Computed properties of WIrCu (I4mm)

WIrCu was modelled from NbRuCu (I4mm) by replacing Nb by W, then replacing Ru by Ir.

The geometry is from r2SCAN (VASP, 500 eV cutoff) under symmetry constraints. Single-point runs followed with RPA@r2SCAN (VASP). Values from PBEsol (GPAW) follow a separate relaxation.

Computing times, on virtual CPUs of a shared Intel Xeon server
Method | k-points | One run
r2SCAN (VASP) | 12×12×12 | not given
PBEsol (GPAW) | 12×12×12 | 1.8 min on 2 CPUs
r2SCAN+rVV10 (VASP) | 12×12×12 | not given
RPA@r2SCAN (VASP) | n/a | not given
One run is the wall time to compute the 3-atom cell from scratch, at fixed geometry with those k-points, plus any analysis of its bands, orbitals and charges, which differs between methods. The RPA's time for a cell covers about twenty starts of its program, on the primitive cell and several k-meshes, which count as one run.

A machine-learned potential finds that this structure, once disturbed, distorts and gains at least 100 meV per atom. The RPA's numerical error is about 5 meV per atom in a crystal with a clear gap and 15 in one without, or at times three times that, so it doesn't resolve smaller differences. Optical values are for the mean permittivity over polarisations, from direct transitions, broadened by 0.1 eV or more, and lack excitons, local fields and phonons. They have a k-mesh of their own (24×24×24), which can leave them a few per cent off. Free electrons have Gaussian fillings of 0.2 eV here, and an assumed damping of 0.1 eV. In tests on known metals, the reflectance of orange or red light was typically 5 points off, but up to 30 in coloured ones such as copper and gold.

data_WIrCu
_symmetry_space_group_name_H-M 'I4mm'
_symmetry_Int_Tables_number 107
_cell_length_a 3.195
_cell_length_b 3.195
_cell_length_c 8.263
_cell_angle_alpha 90
_cell_angle_beta 90
_cell_angle_gamma 90
loop_
_atom_site_label
_atom_site_fract_x
_atom_site_fract_y
_atom_site_fract_z
Cu1 0 0 0.3282
W1 0 0 0.9982
Ir1 0 0 0.6627

Formation energy (eV/atom): r2SCAN gives 0.090, PBEsol gives 0.090, RPA@r2SCAN gives 0.101
Volume per atom (Å³): r2SCAN gives 14.06, PBEsol gives 13.84
Reflectance at 589 nm (%): r2SCAN gives 55.8, PBEsol gives 52.0
Refractive index at 589 nm: r2SCAN gives 4.08, PBEsol gives 3.72

It has no band gap in r2SCAN, and the states at the Fermi level are mainly W d and Ir d.

At 0 K, the machine-learned potential PET-OMat-S finds it unstable against strain. In r2SCAN it is unstable against its elements.